Trigonal Mg2YbWO6 from first principles

This crystal was built from Mg2ScWO6 (P1) by rearranging the Mg and W atoms into a pattern of space group R3, then replacing Sc by Yb.

How was it computed?
r2SCAN: meta-GGA DFT (VASP), gave the structure
HSE06: hybrid DFT (VASP), at the r2SCAN geometry
PBEsol: plane-wave DFT (VASP), relaxed for itself

Computing times, on virtual CPUs of a shared Intel Xeon server
Method | k-points | One run
r2SCAN (VASP) | 7×7×7 | 5.3 min on 1 CPU
PBEsol (VASP) | 7×7×7 | 2.2 min on 1 CPU
mBEEF (VASP) | 7×7×7 | 2.7 min on 2 CPUs
HSE06 (VASP) | 6×6×6 | 15 min on 16 CPUs
HSE06+BSE (VASP) | 6×6×6 | 17 min on 16 CPUs
One run is the wall time to compute the 10-atom cell from scratch, at fixed geometry with those k-points, plus any analysis of its bands, orbitals and charges, which differs between methods. HSE06 (VASP) takes its exact exchange from every second k-point along each axis. The time of a method with +BSE in its name includes its semilocal bands and screening, but not the run whose gap it borrows.

Spin-orbit coupling is left out of the properties listed below, though the crystal holds W. r2SCAN: The 4f electrons are frozen in the core as in Yb2+, so there are no 4f levels or moments. HSE06: The 4f electrons are frozen in the core as in Yb2+, so there are no 4f levels or moments. PBEsol: The 4f electrons are frozen in the core as in Yb2+, so there are no 4f levels or moments. r2SCAN (VASP): With the Yb_2 pseudopotential, volumes can be far from those in all-electron runs with the same functional: YbO's is 5% smaller and YbF2's over 10% smaller, while YbS's is 4% larger. PBEsol (VASP): With the Yb_2 pseudopotential, volumes can be far from those in all-electron runs with the same functional: YbO's is 5% smaller and YbF2's over 10% smaller, while YbS's is 4% larger.

Where are the atoms?
Trigonal, R3 (No. 146, hexagonal axes), with a = 5.247 Å, c = 13.900 Å
O 9b (0.0295, 0.3815, 0.2602), 9b (0.2520, 0.3291, 0.1007)
Mg 3a (0, 0, 0.9961), 3a (0, 0, 0.2087)
W 3a (0, 0, 0.5057)
Yb 3a (0, 0, 0.7243)

What does the calculation predict?
Method | Band gap (eV) | Formation energy (eV/atom) | Volume per atom (Å³) | Harmonic-mean electron mass (m_e)
r2SCAN | 3.88 | −3.011 | 11.05 | 1.976
HSE06 | 4.94 | n/a | n/a | n/a
PBEsol | 3.46 | −2.827 | 11.03 | 1.784

In r2SCAN the gap is nearly direct; the valence edge is mainly O p; the conduction edge is mainly W d. Excitons were added by the Bethe-Salpeter equation (HSE06+BSE, in VASP), on PBEsol bands moved rigidly to the gap of HSE06. In tests, such excitons' binding energies lay up to 35% above those of published calculations. The ions are held still. In a polar crystal their screening weakens the real binding, at times severalfold if it is well under 1 eV. The equation's k-mesh and limited bands can put its refractive index 5% off, or 10% near the absorption edge. HSE06's gap is often 1 to 3 eV too narrow in a wide-gap crystal, and about 1 eV in a thin film, which puts the excitons too low by as much, and an index up to 15% too high. In HSE06+BSE, the lowest direct exciton's binding energy is 1.26 eV, the lowest bright exciton's energy is 3.94 eV and the mean refractive index at 589 nm is 2.14. The binding energy counts from the smallest direct gap, and that exciton is dark or weak.

What is known of its stability?
At 0 K, the machine-learned potential SevenNet-0 finds no imaginary vibration in a supercell of 80 atoms.